Relaxed structures: Bi2Se3

One point defect at a time was put into Bi2Se3: Se vacancy (site 2 of 3); Bi-on-Se antisite (site 2 of 3); F interstitial. The perfect cell has 40 atoms. Its lattice was held, and the atoms relaxed.

A neutral Se vacancy (site 2 of 3) in Bi2Se3 (Pnma), 40-atom cell, relaxed in PBE+D3(BJ):
39
Lattice="0 -8.2384 0 11.6585 0 0 0 4.1192 11.4305" pbc="T T T"
Bi 1.899 -5.22 0.341
Bi 1.899 -0.958 0.341
Se 7.262 -5.098 0.654
Se 7.262 -1.081 0.654
Se 11.034 -5.143 1.482
Se 11.034 -1.035 1.482
Bi 5.869 -7.209 1.945
Se 2.7 -3.089 2.091
Bi 5.93 -3.089 2.178
Se 2.541 -7.209 2.263
Se 8.394 -3.089 3.466
Se 8.362 1.03 3.455
Bi 0.193 -3.089 3.682
Bi 0.018 1.03 3.705
Se 5.165 -5.137 4.235
Se 5.165 -1.042 4.235
Se 1.511 -5.176 5.05
Se 1.511 -1.003 5.05
Bi 7.698 -5.133 5.362
Bi 7.698 -1.046 5.362
Se 10.226 -3.089 6.243
Bi 3.875 1.03 6.199
Bi 4.006 -3.089 6.263
Se 10.18 1.03 6.323
Se 6.47 1.03 7.206
Se 6.512 -3.089 7.323
Bi 11.611 -5.16 7.638
Bi 11.611 -1.019 7.638
Se 3.228 -5.199 8.091
Se 3.228 -0.98 8.091
Se 9.057 -1.027 9.106
Se 9.057 3.086 9.106
Bi 5.746 -0.775 9.567
Bi 5.746 2.835 9.567
Se 0.573 -3.089 9.868
Se 0.667 1.03 9.852
Se 4.396 -3.089 10.773
Bi 9.694 -3.089 10.976
Bi 9.786 1.03 10.954

A neutral Bi-on-Se antisite (site 2 of 3) in Bi2Se3 (Pnma), 40-atom cell, relaxed in PBE+D3(BJ):
40
Lattice="0 -8.2384 0 11.6585 0 0 0 4.1192 11.4305" pbc="T T T"
Bi 1.807 -5.211 0.482
Bi 1.807 -0.968 0.482
Se 7.322 -5.164 0.644
Se 7.322 -1.015 0.644
Se 10.926 -5.156 1.57
Se 10.926 -1.023 1.57
Bi 5.835 -7.209 1.947
Bi 5.936 -3.089 2.088
Se 2.569 -7.209 2.347
Se 2.568 -3.089 2.265
Se 8.46 -3.089 3.415
Se 8.372 1.03 3.404
Bi 0.007 -3.089 3.735
Bi 11.64 1.03 3.794
Se 5.188 -5.131 4.149
Se 5.188 -1.048 4.149
Se 1.468 -5.157 5.071
Se 1.468 -1.022 5.071
Bi 7.728 -5.163 5.302
Bi 7.728 -1.015 5.302
Bi 3.955 -3.089 6.122
Bi 3.924 1.03 6.144
Se 10.222 -3.089 6.376
Se 10.183 1.03 6.371
Se 6.494 -3.089 7.135
Se 6.488 1.03 7.174
Bi 0.025 -5.154 7.666
Bi 0.025 -1.025 7.666
Se 3.29 -5.184 8.015
Se 3.29 -0.994 8.015
Se 9.125 -1.018 9.118
Se 9.125 3.078 9.118
Bi 5.947 -1.093 9.521
Bi 5.947 3.152 9.521
Se 0.642 -3.089 9.909
Se 0.642 1.03 9.942
Bi 4.06 1.03 10.62
Se 4.372 -3.089 10.752
Bi 9.736 -3.089 10.983
Bi 9.752 1.03 11.009

A neutral F interstitial in Bi2Se3 (Pnma), 40-atom cell, relaxed in PBE+D3(BJ):
41
Lattice="0 -8.2384 0 11.6585 0 0 0 4.1192 11.4305" pbc="T T T"
Bi 1.843 -5.151 0.38
Bi 1.843 -1.028 0.38
Se 7.311 -5.137 0.683
Se 7.311 -1.042 0.683
Se 10.983 -5.186 1.511
Se 10.983 -0.992 1.511
Bi 5.871 -7.209 1.993
Bi 5.806 -3.089 2.016
Se 2.531 -3.089 2.242
Se 2.565 -7.209 2.26
Se 8.347 -3.089 3.427
Se 8.399 1.03 3.425
Bi 11.613 -3.089 3.739
Bi 0.071 1.03 3.71
Se 5.163 -5.172 4.198
Se 5.163 -1.007 4.198
Se 1.493 -5.056 4.983
Se 1.493 -1.123 4.983
Bi 7.698 -5.153 5.3
Bi 7.698 -1.026 5.3
Bi 3.992 -3.089 6.159
Se 10.181 -3.089 6.347
Bi 3.82 1.03 6.306
Se 10.109 1.03 6.31
F 1.434 1.03 7.053
Se 6.528 -3.089 7.251
Se 6.449 1.03 7.263
Bi 0.076 -5.231 7.544
Bi 0.076 -0.948 7.544
Se 3.319 -5.058 8.071
Se 3.319 -1.121 8.071
Se 9.09 -1.015 9.093
Se 9.09 3.074 9.093
Bi 5.874 -1.027 9.512
Bi 5.874 3.087 9.512
Se 0.642 -3.089 9.843
Se 0.586 1.03 9.964
Se 4.38 -3.089 10.82
Se 4.362 1.03 10.774
Bi 9.775 -3.089 10.927
Bi 9.707 1.03 10.978
